Relaxed structures: Ni2Ge3O8

Films of Ni2Ge3O8 with (100) faces were cut to different thicknesses. Each has the bulk's composition, and bare surfaces. Indices refer to the conventional cell of the ordered crystal (C2/m). The in-plane lattice was held at the bulk's, and all atoms relaxed.

Ni2Ge3O8 (C2/m), spin-polarized, relaxed in PBEsol:
{"group": "C2/m", "cell": {"a": 9.448, "b": 5.71, "c": 4.912, "beta": 96.41}, "sites": [["Ge", "2a", 0, 0, 0], ["Ge", "4h", 0, 0.2588, 0.5], ["Ni", "4i", 0.2104, 0.5, 0.0519], ["O", "4i", 0.1025, 0, 0.3488], ["O", "4i", 0.1083, 0.5, 0.3761], ["O", "8j", 0.118, 0.2282, 0.8504]]}

Ni2Ge3O8 (C2/m), spin-polarized, relaxed in r2SCAN:
{"group": "C2/m", "cell": {"a": 9.542, "b": 5.703, "c": 4.89, "beta": 97.07}, "sites": [["Ge", "2a", 0, 0, 0], ["Ge", "4h", 0, 0.2592, 0.5], ["Ni", "4i", 0.2103, 0.5, 0.0568], ["O", "4i", 0.1007, 0, 0.3506], ["O", "4i", 0.1065, 0.5, 0.3795], ["O", "8j", 0.1159, 0.2272, 0.8515]]}

The (100) surface of Ni2Ge3O8 (C2/m), 4.7 Å film, spin-polarized, relaxed in HSE06:
13
Lattice="4.8861 0 0 0 5.693 0 0 0 16.9499" pbc="T T F"
Ni 0.523 0 6.872
O 2.326 0 7.401
O 4.534 1.531 7.454
O 2.129 2.847 7.507
O 4.534 4.162 7.454
Ge 2.968 1.406 8.475
Ge 0.525 2.847 8.475
Ge 2.968 4.287 8.475
O 3.807 2.847 9.442
O 3.609 0 9.549
O 1.402 1.531 9.496
O 1.402 4.162 9.496
Ni 0.527 0 10.078

The (100) surface of Ni2Ge3O8 (C2/m), 4.7 Å film, spin-polarized, relaxed in PBEsol:
13
Lattice="4.9122 0 0 0 5.7095 0 0 0 16.9499" pbc="T T F"
Ni 0.53 0 6.927
O 2.329 0 7.388
O 4.56 1.534 7.428
O 4.56 4.176 7.428
O 2.142 2.855 7.493
Ge 2.984 1.411 8.475
Ge 0.528 2.855 8.475
Ge 2.984 4.298 8.475
O 1.408 1.534 9.522
O 3.826 2.855 9.457
O 1.408 4.176 9.522
O 3.638 0 9.561
Ni 0.525 0 10.023

The (100) surface of Ni2Ge3O8 (C2/m), 4.7 Å film, spin-polarized, relaxed in r2SCAN:
13
Lattice="4.89 0 0 0 5.7032 0 0 0 16.9499" pbc="T T F"
Ni 0.523 0 6.877
O 2.323 0 7.398
O 4.539 1.532 7.447
O 4.539 4.171 7.447
O 2.131 2.852 7.502
Ge 2.97 1.408 8.475
Ge 0.525 2.852 8.475
Ge 2.97 4.295 8.475
O 3.809 2.852 9.448
O 1.401 1.532 9.503
O 1.401 4.171 9.503
O 3.617 0 9.552
Ni 0.527 0 10.073

The (100) surface of Ni2Ge3O8 (C2/m), 9.4 Å film, spin-polarized, relaxed in HSE06:
26
Lattice="4.8861 0 0 0 5.693 0 0 0 21.6441" pbc="T T F"
Ni 0.509 0 6.87
O 2.29 0 7.44
O 4.51 1.533 7.412
O 4.51 4.16 7.412
O 2.14 2.847 7.515
Ge 0.508 2.847 8.365
Ge 2.968 1.388 8.511
Ge 2.968 4.305 8.511
O 3.832 2.847 9.425
O 3.647 0 9.509
O 1.368 1.554 9.531
O 1.368 4.139 9.531
Ni 0.487 0 10.481
Ni 1.087 2.847 11.163
O 0.206 1.292 12.113
O 2.813 2.847 12.135
O 0.206 4.401 12.113
O 2.628 0 12.219
Ge 3.493 1.458 13.133
Ge 3.493 4.235 13.133
Ge 1.066 0 13.279
O 4.321 0 14.129
O 1.951 1.314 14.232
O 4.17 2.847 14.204
O 1.951 4.379 14.232
Ni 1.066 2.847 14.774

The (100) surface of Ni2Ge3O8 (C2/m), 9.4 Å film, spin-polarized, relaxed in PBEsol:
26
Lattice="4.9122 0 0 0 5.7095 0 0 0 21.6441" pbc="T T F"
Ni 0.598 0 6.972
O 4.608 1.532 7.428
O 4.608 4.177 7.428
O 2.374 0 7.481
O 2.244 2.855 7.548
Ge 0.592 2.855 8.391
Ge 3.064 1.393 8.568
Ge 3.064 4.317 8.568
O 3.945 2.855 9.497
O 3.756 0 9.575
O 1.436 1.55 9.58
O 1.436 4.16 9.58
Ni 0.569 0 10.5
Ni 1.014 2.855 11.144
O 2.55 0 12.147
O 0.146 1.305 12.064
O 2.739 2.855 12.07
O 0.146 4.405 12.064
Ge 3.431 1.462 13.076
Ge 3.431 4.248 13.076
Ge 0.991 0 13.253
O 4.251 0 14.096
O 1.887 1.322 14.216
O 4.121 2.855 14.163
O 1.887 4.387 14.216
Ni 0.985 2.855 14.673

The (100) surface of Ni2Ge3O8 (C2/m), 9.4 Å film, spin-polarized, relaxed in r2SCAN:
26
Lattice="4.89 0 0 0 5.7032 0 0 0 21.6441" pbc="T T F"
Ni 0.569 0 6.901
O 4.569 1.533 7.428
O 4.569 4.17 7.428
O 2.346 0 7.466
O 2.208 2.852 7.534
Ge 0.569 2.852 8.376
Ge 3.028 1.389 8.543
Ge 3.028 4.314 8.543
O 3.712 0 9.542
O 3.904 2.852 9.465
O 1.419 1.553 9.552
O 1.419 4.15 9.552
Ni 0.549 0 10.496
Ni 1.026 2.852 11.148
O 0.157 1.299 12.092
O 2.754 2.852 12.102
O 0.157 4.404 12.092
O 2.562 0 12.179
Ge 3.438 1.462 13.101
Ge 3.438 4.241 13.101
Ge 1.006 0 13.268
O 4.257 0 14.11
O 1.896 1.319 14.216
O 4.119 2.852 14.179
O 1.896 4.384 14.216
Ni 1.007 2.852 14.743

The (100) surface of Ni2Ge3O8 (C2/m), 14.1 Å film, spin-polarized, relaxed in HSE06:
39
Lattice="4.8861 0 0 0 5.693 0 0 0 26.3384" pbc="T T F"
Ni 0.428 0 6.826
O 2.211 0 7.393
O 4.433 1.533 7.373
O 4.433 4.16 7.373
O 2.057 2.847 7.471
Ge 0.429 2.847 8.333
Ge 2.888 1.389 8.464
Ge 2.888 4.304 8.464
O 3.746 2.847 9.382
O 3.561 0 9.465
O 1.293 1.555 9.491
O 1.293 4.138 9.491
Ni 0.399 0 10.421
Ni 1.077 2.847 11.149
O 0.188 1.29 12.071
O 0.188 4.403 12.071
O 2.645 0 12.23
O 2.775 2.847 12.168
Ge 1.05 0 13.169
Ge 3.493 1.476 13.169
Ge 3.493 4.217 13.169
O 4.34 0 14.109
O 4.21 2.847 14.17
O 1.911 1.29 14.268
O 1.911 4.403 14.268
Ni 1.022 2.847 15.189
Ni 1.7 0 15.918
O 0.806 1.555 16.847
O 0.806 4.138 16.847
O 3.424 0 16.873
O 3.239 2.847 16.956
Ge 4.098 1.389 17.875
Ge 4.098 4.304 17.875
Ge 1.67 2.847 18.005
O 4.774 0 18.946
O 0.043 2.847 18.868
O 2.552 1.533 18.965
O 2.552 4.16 18.965
Ni 1.671 0 19.512

The (100) surface of Ni2Ge3O8 (C2/m), 14.1 Å film, spin-polarized, relaxed in PBEsol:
39
Lattice="4.9122 0 0 0 5.7095 0 0 0 26.3384" pbc="T T F"
Ni 0.586 0 6.965
O 4.599 1.533 7.428
O 4.599 4.177 7.428
O 2.362 0 7.471
O 2.227 2.855 7.541
Ge 0.579 2.855 8.399
Ge 3.051 1.394 8.557
Ge 3.051 4.315 8.557
O 3.925 2.855 9.49
O 3.735 0 9.568
O 1.431 1.552 9.58
O 1.431 4.157 9.58
Ni 0.547 0 10.47
Ni 1.081 2.855 11.174
O 0.2 1.304 12.06
O 0.2 4.405 12.06
O 2.659 0 12.208
O 2.782 2.855 12.155
Ge 1.055 0 13.169
Ge 3.511 1.48 13.169
Ge 3.511 4.229 13.169
O 4.363 0 14.13
O 4.241 2.855 14.184
O 1.911 1.304 14.278
O 1.911 4.405 14.278
Ni 1.029 2.855 15.165
Ni 1.563 0 15.868
O 3.288 0 16.77
O 0.679 1.552 16.758
O 3.097 2.855 16.849
O 0.679 4.157 16.758
Ge 3.971 1.394 17.781
Ge 3.971 4.315 17.781
Ge 1.531 2.855 17.939
O 4.796 2.855 18.797
O 4.66 0 18.867
O 2.423 1.533 18.911
O 2.423 4.177 18.911
Ni 1.525 0 19.374

The (100) surface of Ni2Ge3O8 (C2/m), 14.1 Å film, spin-polarized, relaxed in r2SCAN:
39
Lattice="4.89 0 0 0 5.7032 0 0 0 26.3384" pbc="T T F"
Ni 0.526 0 6.873
O 2.304 0 7.435
O 4.531 1.533 7.407
O 4.531 4.17 7.407
O 2.161 2.852 7.506
Ge 0.526 2.852 8.364
Ge 2.985 1.391 8.512
Ge 2.985 4.312 8.512
O 3.853 2.852 9.437
O 3.661 0 9.515
O 1.383 1.555 9.531
O 1.383 4.149 9.531
Ni 0.497 0 10.448
Ni 1.074 2.852 11.16
O 0.192 1.297 12.07
O 0.192 4.406 12.07
O 2.645 0 12.217
O 2.775 2.852 12.162
Ge 1.05 0 13.169
Ge 3.495 1.48 13.169
Ge 3.495 4.223 13.169
O 4.345 0 14.122
O 4.215 2.852 14.176
O 1.909 1.297 14.268
O 1.909 4.406 14.268
Ni 1.026 2.852 15.179
Ni 1.604 0 15.89
O 3.33 0 16.823
O 0.718 1.555 16.807
O 0.718 4.149 16.807
O 3.137 2.852 16.901
Ge 4.006 1.391 17.827
Ge 4.006 4.312 17.827
Ge 1.574 2.852 17.974
O 4.83 2.852 18.832
O 4.687 0 18.903
O 2.46 1.533 18.931
O 2.46 4.17 18.931
Ni 1.575 0 19.466
